Relaxed structures: Ni5Te8

Biaxial strain was applied to Ni5Te8 in the (11-20) plane. Positive strain is tensile. The atoms and the rest of the lattice relaxed, so that the only stress is the imposed one.

Ni5Te8 (P-3m1), -0.8% biaxial strain in the (11-20) plane, relaxed in PBE (VASP):
{"group": "C2/m", "cell": {"a": 13.484, "b": 7.893, "c": 5.295, "beta": 90.0}, "sites": [["Ni", "2a", 0, 0, 0], ["Ni", "2b", 0, 0.5, 0], ["Ni", "2c", 0, 0, 0.5], ["Ni", "4e", 0.25, 0.25, 0], ["Te", "4i", 0.1672, 0.5, 0.2461], ["Te", "4i", 0.1695, 0, 0.2467], ["Te", "8j", 0.0838, 0.2531, 0.7533]]}

Ni5Te8 (P-3m1), +0.8% biaxial strain in the (11-20) plane, relaxed in PBE (VASP):
{"group": "C2/m", "cell": {"a": 13.701, "b": 7.802, "c": 5.381, "beta": 90.0}, "sites": [["Ni", "2a", 0, 0, 0], ["Ni", "2b", 0, 0.5, 0], ["Ni", "2c", 0, 0, 0.5], ["Ni", "4e", 0.25, 0.25, 0], ["Te", "4i", 0.166, 0.5, 0.2408], ["Te", "4i", 0.1672, 0, 0.2442], ["Te", "8j", 0.0847, 0.2523, 0.7554]]}

Ni5Te8 (P-3m1), +1.6% biaxial strain in the (11-20) plane, relaxed in PBE (VASP):
{"group": "C2/m", "cell": {"a": 13.81, "b": 7.756, "c": 5.423, "beta": 90.0}, "sites": [["Ni", "2a", 0, 0, 0], ["Ni", "2b", 0, 0.5, 0], ["Ni", "2c", 0, 0, 0.5], ["Ni", "4e", 0.25, 0.25, 0], ["Te", "4i", 0.1653, 0.5, 0.2382], ["Te", "4i", 0.166, 0, 0.2426], ["Te", "8j", 0.0851, 0.252, 0.7563]]}

Ni5Te8 (P-3m1), +1.6% biaxial strain in the (11-20) plane, other dimensions held, relaxed in PBE (VASP):
{"group": "C2/m", "cell": {"a": 13.81, "b": 7.848, "c": 5.423, "beta": 90.0}, "sites": [["Ni", "2a", 0, 0, 0], ["Ni", "2b", 0, 0.5, 0], ["Ni", "2c", 0, 0, 0.5], ["Ni", "4e", 0.25, 0.25, 0], ["Te", "4i", 0.1659, 0.5, 0.2354], ["Te", "4i", 0.1664, 0, 0.2421], ["Te", "8j", 0.0843, 0.2512, 0.7572]]}
